Computed properties of Ta4NbC5 (P-6m2)

Ta4NbC5 was derived from Ta4NbN5 (P-6m2; itself made from TaN by substitution) by replacing N by C.

How was it computed?
The DFT code relaxed the cell in PBEsol, with the DFT code's soft PAW datasets, plane waves to 420 eV, Gaussian smearing of 0.1 eV. A copy was also relaxed with the machine-learned potential PET-MAD-S 1.6.

Computing times, on virtual CPUs of a shared Intel Xeon (Granite Rapids) server
Method | k-points | One run
PBEsol | 12×12×2 | 48 s on 1 CPU
r2SCAN | 12×12×2 | 37 s on 1 CPU
PET-MAD-S 1.6 | n/a | under 1 s on 1 CPU
One run is the wall time to compute the 10-atom cell from scratch, at fixed geometry with those k-points, plus any analysis of its bands, orbitals and charges, which differs between methods.

The density of states is a broadened average over interpolated bands, and can be 20% or more from the value at the Fermi level itself. The formation energy's elemental references include diamond-cubic C.

Where are the atoms?
The crystal is hexagonal (P-6m2). Its primitive cell in JSON:
{"lattice_angstrom": [[3.0248, 0.0, 0.0], [-1.5124, 2.6196, 0.0], [0.0, 0.0, 14.2866]], "species": ["C", "C", "C", "C", "C", "Nb", "Ta", "Ta", "Ta", "Ta"], "fractional": [[0.6667, 0.3333, 0.7], [0.6667, 0.3333, 0.8994], [0.6667, 0.3333, 0.1006], [0.6667, 0.3333, 0.3], [0.6667, 0.3333, 0.5], [0.0, 0.0, 0.0], [0.0, 0.0, 0.8001], [0.0, 0.0, 0.1999], [0.0, 0.0, 0.4], [0.0, 0.0, 0.6]]}

What does the calculation predict?
Formation energy (eV/atom): PBEsol gives −0.247, PET-MAD-S 1.6 gives −0.302
Volume per atom (Å³): PBEsol gives 11.32, PET-MAD-S 1.6 gives 11.60
Bulk modulus (GPa): PBEsol gives 305, PET-MAD-S 1.6 gives 223
Density of states at E_F (states/eV per atom): PBEsol gives 0.79

It has no band gap in PBEsol.

What is known of its stability?
At 0 K, PBEsol finds no imaginary vibration at the zone centre.